Relaxed structures: Ga2AlPAs2

In Ga2AlPAs2, every P atom was replaced by N or Sb. Each began in the structure of Ga2AlPAs2, and the atoms and the lattice relaxed within its symmetry.

Ga2AlPAs2 (P3m1), relaxed in WC (ABINIT):
{"group": "P3m1", "cell": {"a": 3.957, "c": 9.694}, "sites": [["Al", "1a", 0, 0, 0.9931], ["As", "1a", 0, 0, 0.2468], ["As", "1c", "2/3", "1/3", 0.5861], ["Ga", "1b", "1/3", "2/3", 0.6729], ["Ga", "1c", "2/3", "1/3", 0.3339], ["P", "1b", "1/3", "2/3", 0.9172]]}

Ga2AlPAs2 (P3m1), relaxed in r2SCAN+D3(BJ) (our DFT code):
{"group": "P3m1", "cell": {"a": 3.943, "c": 9.66}, "sites": [["Al", "1a", 0, 0, 0.9933], ["As", "1a", 0, 0, 0.2468], ["As", "1c", "2/3", "1/3", 0.586], ["Ga", "1b", "1/3", "2/3", 0.6728], ["Ga", "1c", "2/3", "1/3", 0.3338], ["P", "1b", "1/3", "2/3", 0.9173]]}

Ga2AlNAs2 (P3m1), unstable to distortion according to a learned potential, relaxed in r2SCAN (our DFT code):
{"group": "P3m1", "cell": {"a": 3.713, "c": 9.231}, "sites": [["Al", "1a", 0, 0, 0.9663], ["As", "1a", 0, 0, 0.2307], ["As", "1c", "2/3", "1/3", 0.5971], ["Ga", "1b", "1/3", "2/3", 0.7039], ["Ga", "1c", "2/3", "1/3", 0.3348], ["N", "1b", "1/3", "2/3", 0.9171]]}

Ga2AlNAs2 (P3m1), unstable to distortion according to a learned potential, relaxed in r2SCAN+D3(BJ) (our DFT code):
{"group": "P3m1", "cell": {"a": 3.696, "c": 9.198}, "sites": [["Al", "1a", 0, 0, 0.9661], ["As", "1a", 0, 0, 0.2303], ["As", "1c", "2/3", "1/3", 0.5969], ["Ga", "1b", "1/3", "2/3", 0.7041], ["Ga", "1c", "2/3", "1/3", 0.3349], ["N", "1b", "1/3", "2/3", 0.9176]]}

Ga2AlNAs2 (P3m1), unstable to distortion according to a learned potential, relaxed in LDA (CP2K):
{"group": "P3m1", "cell": {"a": 3.682, "c": 9.192}, "sites": [["Al", "1a", 0, 0, 0.9654], ["As", "1a", 0, 0, 0.2301], ["As", "1c", "2/3", "1/3", 0.5968], ["Ga", "1b", "1/3", "2/3", 0.7047], ["Ga", "1c", "2/3", "1/3", 0.3353], ["N", "1b", "1/3", "2/3", 0.9178]]}

Ga2AlSbAs2 (P3m1), relaxed in r2SCAN+D3(BJ) (our DFT code):
{"group": "P3m1", "cell": {"a": 4.11, "c": 10.084}, "sites": [["Al", "1a", 0, 0, 0.0146], ["As", "1a", 0, 0, 0.2573], ["As", "1c", "2/3", "1/3", 0.5767], ["Ga", "1b", "1/3", "2/3", 0.6532], ["Ga", "1c", "2/3", "1/3", 0.3341], ["Sb", "1b", "1/3", "2/3", 0.9141]]}

Ga2AlSbAs2 (P3m1), relaxed in LDA (CP2K):
{"group": "P3m1", "cell": {"a": 4.091, "c": 10.029}, "sites": [["Al", "1a", 0, 0, 0.0141], ["As", "1a", 0, 0, 0.2571], ["As", "1c", "2/3", "1/3", 0.577], ["Ga", "1b", "1/3", "2/3", 0.6534], ["Ga", "1c", "2/3", "1/3", 0.3339], ["Sb", "1b", "1/3", "2/3", 0.9145]]}
